Relaxed structures: Al2PSb

Films of Al2PSb with (11-20) faces were cut to different thicknesses. Each has the bulk's composition, and bare surfaces. Indices refer to the conventional cell of the ordered crystal (R3m). The in-plane lattice was held at the bulk's, and all atoms relaxed.

Al2PSb (R3m), relaxed in HSE06:
{"group": "R3m", "cell": {"a": 4.111, "c": 40.474}, "sites": [["Al", "3a", 0, 0, 0.2498], ["Al", "3a", 0, 0, 0.5074], ["Al", "3a", 0, 0, 0.7497], ["Al", "3a", 0, 0, 0.9922], ["P", "3a", 0, 0, 0.1911], ["P", "3a", 0, 0, 0.9336], ["Sb", "3a", 0, 0, 0.4418], ["Sb", "3a", 0, 0, 0.6844]]}

The (11-20) surface of Al2PSb (R3m), 4.1 Å film, relaxed in HSE06:
16
Lattice="13.7019 0.0013 0 -1.2336 7.0112 0 0 0 15.0525" pbc="T T F"
Sb 9.17 0.334 6.038
Sb 11.827 5.342 6.03
P 5.417 2.083 6.569
P 1.838 3.645 6.566
Al 6.803 0.336 7.239
Al 9.441 5.493 7.205
Al 3.235 1.958 7.343
Al -0.358 3.599 7.332
Al 0.259 0.094 7.72
Al 2.618 5.464 7.71
Al 10.058 1.987 7.847
Al 6.186 3.842 7.813
P 2.455 0.14 8.487
P 4.8 5.589 8.484
Sb 12.444 1.836 9.022
Sb 8.553 3.84 9.014

The (11-20) surface of Al2PSb (R3m), 4.1 Å film, relaxed in PBEsol:
16
Lattice="13.6764 0.0003 0 -1.2318 7.001 0 0 0 15.0525" pbc="T T F"
Sb 9.148 0.312 6.025
Sb 11.793 5.312 6.027
P 5.408 2.082 6.546
P 1.831 3.641 6.548
Al 9.429 5.499 7.246
Al 6.798 0.348 7.26
Al 3.231 1.964 7.354
Al -0.356 3.597 7.357
Al 0.26 0.097 7.695
Al 2.616 5.464 7.698
Al 10.045 1.998 7.806
Al 6.182 3.849 7.793
P 2.447 0.14 8.505
P 4.792 5.583 8.507
Sb 12.409 1.811 9.025
Sb 8.533 3.813 9.028

The (11-20) surface of Al2PSb (R3m), 4.1 Å film, relaxed in r2SCAN:
16
Lattice="13.7201 0.0011 0 -1.2353 7.021 0 0 0 15.0525" pbc="T T F"
Sb 9.183 0.338 6.04
Sb 11.843 5.351 6.031
P 5.425 2.086 6.58
P 1.841 3.648 6.577
Al 6.813 0.337 7.237
Al 9.451 5.496 7.196
Al 3.24 1.961 7.344
Al -0.359 3.604 7.33
Al 0.258 0.093 7.723
Al 2.622 5.472 7.709
Al 6.195 3.848 7.815
Al 10.068 1.986 7.857
P 2.458 0.138 8.476
P 4.807 5.597 8.473
Sb 12.461 1.841 9.021
Sb 8.565 3.849 9.012

The (11-20) surface of Al2PSb (R3m), 6.2 Å film, relaxed in HSE06:
24
Lattice="13.7019 0.0013 0 -1.2336 7.0112 0 0 0 17.105" pbc="T T F"
Sb 9.166 0.498 6.067
Sb 12.025 5.787 6.075
P 5.454 2.136 6.5
P 2.012 3.896 6.507
Al -0.278 3.71 6.847
Al 9.469 5.487 6.757
Al 6.693 0.2 6.973
Al 3.207 1.953 7.029
P 2.514 0.245 8.553
Al 9.78 1.416 8.553
Sb 12.427 1.955 8.553
Al 5.901 3.309 8.553
Sb 8.557 3.776 8.553
Al 2.456 5.083 8.553
P 4.822 5.536 8.553
Al -1.066 6.734 8.553
Al 6.693 0.2 10.132
Al 3.207 1.953 10.076
Al -0.278 3.71 10.258
Al 9.469 5.487 10.348
P 5.454 2.136 10.605
P 2.012 3.896 10.598
Sb 9.166 0.498 11.038
Sb 12.025 5.787 11.03

The (11-20) surface of Al2PSb (R3m), 6.2 Å film, relaxed in PBEsol:
24
Lattice="13.6764 0.0003 0 -1.2318 7.001 0 0 0 17.105" pbc="T T F"
Sb 9.148 0.503 6.056
Sb 12.005 5.79 6.071
P 5.451 2.145 6.481
P 2.01 3.901 6.495
Al 9.455 5.49 6.783
Al -0.282 3.711 6.873
Al 6.683 0.209 6.991
Al 3.205 1.96 7.046
P 2.516 0.235 8.553
Al 9.745 1.374 8.553
Sb 12.395 1.925 8.553
Al 5.874 3.287 8.553
Sb 8.534 3.752 8.553
Al 2.446 5.063 8.553
P 4.812 5.517 8.553
Al -1.056 6.695 8.553
Al 6.683 0.209 10.114
Al 3.205 1.96 10.059
Al -0.282 3.711 10.232
Al 9.455 5.49 10.322
P 5.451 2.145 10.624
P 2.01 3.901 10.61
Sb 9.148 0.503 11.049
Sb 12.005 5.79 11.034

The (11-20) surface of Al2PSb (R3m), 6.2 Å film, relaxed in r2SCAN:
24
Lattice="13.7201 0.0011 0 -1.2353 7.021 0 0 0 17.105" pbc="T T F"
Sb 9.177 0.497 6.063
Sb 12.041 5.796 6.072
P 5.461 2.136 6.501
P 2.014 3.898 6.509
Al 9.481 5.492 6.745
Al -0.278 3.715 6.838
Al 6.7 0.199 6.969
Al 3.212 1.955 7.027
P 2.518 0.245 8.553
Al 9.792 1.421 8.553
Sb 12.444 1.962 8.553
Al 5.909 3.314 8.553
Sb 8.57 3.788 8.553
Al 2.461 5.092 8.553
P 4.829 5.544 8.553
Al -1.067 6.747 8.553
Al 6.7 0.199 10.136
Al 3.212 1.955 10.078
Al -0.278 3.715 10.267
Al 9.481 5.492 10.36
P 5.461 2.136 10.604
P 2.014 3.898 10.596
Sb 9.177 0.497 11.042
Sb 12.041 5.796 11.033

The (11-20) surface of Al2PSb (R3m), 8.2 Å film, relaxed in HSE06:
32
Lattice="13.7019 0.0013 0 -1.2336 7.0112 0 0 0 19.1576" pbc="T T F"
Sb 9.126 0.473 5.961
Sb 12.027 5.783 5.952
P 5.453 2.135 6.577
P 2.043 3.908 6.56
Al 9.496 5.573 6.804
Al -0.249 3.797 6.914
Al 6.737 0.248 7.129
Al 3.233 1.993 7.207
Al 9.869 1.559 8.291
Al -1.052 6.829 8.346
Al 5.948 3.398 8.507
Al 2.465 5.144 8.527
P 2.519 0.28 8.641
Sb 12.483 2.039 8.575
Sb 8.587 3.852 8.576
P 4.827 5.584 8.649
P 5.444 2.078 10.509
P 1.902 3.786 10.517
Sb 9.204 0.346 10.581
Al 3.082 1.638 10.63
Sb 11.866 5.544 10.582
Al 5.331 6.903 10.651
Al -0.435 3.323 10.812
Al 9.252 5.064 10.866
Al 6.12 3.754 12.029
Al 2.616 5.498 11.95
Al 0.368 0.291 12.243
Al 10.113 2.067 12.354
P 2.66 0.403 12.597
P 4.836 5.641 12.58
Sb 12.644 2.277 13.205
Sb 8.51 3.979 13.196

The (11-20) surface of Al2PSb (R3m), 8.2 Å film, relaxed in PBEsol:
32
Lattice="13.6764 0.0003 0 -1.2318 7.001 0 0 0 19.1576" pbc="T T F"
Sb 9.106 0.472 5.945
Sb 12.005 5.779 5.941
P 5.447 2.14 6.566
P 2.043 3.91 6.552
Al 9.487 5.586 6.839
Al -0.25 3.806 6.948
Al 6.736 0.262 7.16
Al 3.231 1.999 7.237
Al 9.843 1.539 8.278
Al -1.052 6.803 8.338
Al 5.931 3.388 8.508
Al 2.457 5.129 8.53
Sb 12.453 2.021 8.587
Sb 8.568 3.839 8.586
P 2.512 0.269 8.651
P 4.816 5.568 8.656
P 5.432 2.068 10.501
P 1.896 3.769 10.507
Sb 9.184 0.338 10.572
Al 3.073 1.628 10.627
Sb 11.837 5.522 10.571
Al 5.315 6.888 10.65
Al -0.436 3.302 10.819
Al 9.227 5.04 10.879
Al 2.615 5.5 11.921
Al 6.12 3.762 11.997
Al 0.366 0.305 12.209
Al 10.103 2.086 12.319
P 2.659 0.41 12.606
P 4.832 5.64 12.592
Sb 12.621 2.278 13.217
Sb 8.49 3.973 13.212

The (11-20) surface of Al2PSb (R3m), 8.2 Å film, relaxed in r2SCAN:
32
Lattice="13.7201 0.0011 0 -1.2353 7.021 0 0 0 19.1576" pbc="T T F"
Sb 9.138 0.476 5.96
Sb 12.044 5.796 5.952
P 5.459 2.135 6.581
P 2.045 3.911 6.566
Al 9.506 5.576 6.784
Al -0.249 3.802 6.898
Al 6.742 0.243 7.115
Al 3.236 1.992 7.196
Al 9.882 1.56 8.296
Al -1.052 6.84 8.352
Al 5.956 3.403 8.507
Al 2.471 5.153 8.529
P 2.524 0.282 8.635
Sb 12.5 2.045 8.563
Sb 8.599 3.859 8.564
P 4.835 5.593 8.643
P 5.452 2.082 10.515
P 1.906 3.792 10.522
Sb 9.217 0.349 10.594
Al 3.088 1.642 10.629
Sb 11.882 5.555 10.594
Al 5.339 6.914 10.651
Al -0.434 3.329 10.806
Al 9.264 5.07 10.861
Al 6.125 3.753 12.042
Al 2.618 5.502 11.961
Al 0.368 0.291 12.259
Al 10.124 2.066 12.373
P 2.663 0.401 12.592
P 4.841 5.645 12.576
Sb 12.662 2.286 13.206
Sb 8.521 3.987 13.198

The (11-20) surface of Al2PSb (R3m), 10.3 Å film, relaxed in HSE06:
40
Lattice="13.7019 0.0013 0 -1.2336 7.0112 0 0 0 21.2101" pbc="T T F"
Sb 12.061 5.851 5.946
Sb 9.112 0.507 5.966
P 5.473 2.151 6.635
P 2.076 3.947 6.613
Al 9.506 5.601 6.716
Al -0.228 3.838 6.846
Al 6.742 0.248 7.152
Al 3.253 2.019 7.233
Al 9.86 1.577 8.312
Sb 12.481 2.057 8.445
Sb 8.578 3.863 8.44
Al -1.026 6.868 8.364
Al 5.946 3.395 8.592
Al 2.473 5.151 8.613
P 2.536 0.297 8.66
P 4.826 5.578 8.673
Sb 9.188 0.385 10.605
Al 3.062 1.658 10.605
P 5.439 2.117 10.605
Al -0.408 3.381 10.605
P 1.947 3.848 10.605
Al 9.338 5.152 10.605
Sb 11.943 5.633 10.605
Al 5.32 6.924 10.605
P 2.536 0.297 12.55
P 4.826 5.578 12.537
Al 5.946 3.395 12.618
Al 2.473 5.151 12.597
Sb 12.481 2.057 12.765
Sb 8.578 3.863 12.77
Al -1.026 6.868 12.846
Al 9.86 1.577 12.898
Al 3.253 2.019 13.977
Al 6.742 0.248 14.058
Al -0.228 3.838 14.364
Al 9.506 5.601 14.494
P 5.473 2.151 14.575
P 2.076 3.947 14.597
Sb 9.112 0.507 15.244
Sb 12.061 5.851 15.264

The (11-20) surface of Al2PSb (R3m), 10.3 Å film, relaxed in PBEsol:
40
Lattice="13.6764 0.0003 0 -1.2318 7.001 0 0 0 21.2101" pbc="T T F"
Sb 12.041 5.853 5.941
Sb 9.094 0.517 5.957
P 5.473 2.158 6.627
P 2.076 3.947 6.608
Al 9.497 5.618 6.748
Al -0.231 3.847 6.877
Al 6.745 0.263 7.187
Al 3.255 2.025 7.263
Al 9.832 1.559 8.311
Sb 12.45 2.039 8.449
Sb 8.558 3.852 8.438
Al -1.022 6.843 8.362
Al 5.928 3.384 8.599
Al 2.464 5.134 8.617
P 2.533 0.286 8.667
P 4.814 5.561 8.677
Sb 9.159 0.379 10.605
Al 3.052 1.649 10.605
P 5.425 2.109 10.605
Al -0.408 3.366 10.605
P 1.945 3.835 10.605
Al 9.319 5.137 10.605
Sb 11.921 5.62 10.605
Al 5.298 6.909 10.605
P 2.533 0.286 12.543
P 4.814 5.561 12.533
Al 5.928 3.384 12.611
Al 2.464 5.134 12.593
Sb 12.45 2.039 12.761
Sb 8.558 3.852 12.772
Al -1.022 6.843 12.848
Al 9.832 1.559 12.899
Al 3.255 2.025 13.947
Al 6.745 0.263 14.023
Al -0.231 3.847 14.333
Al 9.497 5.618 14.462
P 5.473 2.158 14.583
P 2.076 3.947 14.602
Sb 9.094 0.517 15.253
Sb 12.041 5.853 15.269

The (11-20) surface of Al2PSb (R3m), 10.3 Å film, relaxed in r2SCAN:
40
Lattice="13.7201 0.0011 0 -1.2353 7.021 0 0 0 21.2101" pbc="T T F"
Sb 12.076 5.86 5.942
Sb 9.124 0.507 5.96
P 5.479 2.15 6.635
P 2.077 3.949 6.616
Al 9.517 5.604 6.702
Al -0.227 3.844 6.834
Al 6.748 0.244 7.14
Al 3.257 2.019 7.224
Al 9.874 1.58 8.309
Sb 12.499 2.063 8.439
Sb 8.59 3.87 8.434
Al -1.026 6.879 8.364
Al 5.953 3.4 8.59
Al 2.478 5.16 8.612
P 2.54 0.299 8.657
P 4.834 5.587 8.67
Sb 9.2 0.387 10.605
Al 3.068 1.661 10.605
P 5.447 2.121 10.605
Al -0.408 3.388 10.605
P 1.949 3.854 10.605
Al 9.349 5.159 10.605
Sb 11.957 5.641 10.605
Al 5.328 6.935 10.605
P 4.834 5.587 12.54
P 2.54 0.299 12.553
Al 5.953 3.4 12.62
Al 2.478 5.16 12.598
Sb 12.499 2.063 12.771
Sb 8.59 3.87 12.777
Al -1.026 6.879 12.846
Al 9.874 1.58 12.901
Al 3.257 2.019 13.986
Al 6.748 0.244 14.07
Al -0.227 3.844 14.376
Al 9.517 5.604 14.508
P 5.479 2.15 14.575
P 2.077 3.949 14.594
Sb 9.124 0.507 15.25
Sb 12.076 5.86 15.268
